Trigonal NbV2S2Se4 from first principles

The starting structure is a calculated one from the Alexandria database (agm004562606).

How was it computed?
We optimised the atoms and lattice with plane-wave rev-vdW-DF2 in VASP, keeping the symmetry. We then ran the hybrid HSE03 (VASP) and HLE17 (VASP) on the result.

Computing times, on virtual CPUs of a shared Intel Xeon server
Method | k-points | One run
rev-vdW-DF2 (VASP) | 10×10×2 | not given
HLE17 (VASP) | 10×10×2 | not given
r2SCAN+D3(BJ) (GPAW) | 10×10×2 | 10 min on 8 CPUs
HSE03 (VASP) | 6×6×1 | not given
One run is the wall time to compute the 9-atom cell from scratch, at fixed geometry with those k-points, plus any analysis of its bands, orbitals and charges, which differs between methods.

A machine-learned potential finds that this structure, once disturbed, distorts and gains at least 13 meV per atom. The formation energy's elemental references include the S8 molecule. HSE03 is the screened hybrid HSE with about the range that was first printed for it, which is shorter than HSE06's. HLE17 is the meta-GGA TPSS with its exchange raised by a quarter and its correlation halved, for band gaps. The density of states is a broadened average over interpolated bands, and can be 20% or more from the value at the Fermi level itself. The spins were started parallel.

Where are the atoms?
data_NbV2S2Se4
_symmetry_space_group_name_H-M 'P3m1'
_symmetry_Int_Tables_number 156
_cell_length_a 3.321
_cell_length_b 3.321
_cell_length_c 19.113
_cell_angle_alpha 90
_cell_angle_beta 90
_cell_angle_gamma 120
loop_
_atom_site_label
_atom_site_fract_x
_atom_site_fract_y
_atom_site_fract_z
S1 0.3333 0.6667 0.0822
S2 0.3333 0.6667 0.9182
V1 0 0 0.3468
V2 0.3333 0.6667 0.6767
Se1 0 0 0.5933
Se2 0 0 0.7601
Se3 0.3333 0.6667 0.2635
Se4 0.3333 0.6667 0.4304
Nb1 0 0 0.0005

What does the calculation predict?
Property | rev-vdW-DF2 | HSE03 | HLE17
Formation energy (eV/atom) | −0.875 | n/a | n/a
Spin moment per atom (μB) | 0.23 | 0.28 | 0.12
Volume per atom (Å³) | 20.29 | n/a | n/a
Density of states within 0.4 eV of E_F (states/eV per atom) | 0.55 | n/a | 0.25

It has no band gap in rev-vdW-DF2, and the states at the Fermi level are mainly V d and Nb d. With 14×14×3 k-points in place of 10×10×2, rev-vdW-DF2 gives a spin moment per atom of 0.20 μB. The hybrid HSE06+D3(BJ) in the program VASP has no result, as it failed a test of convergence.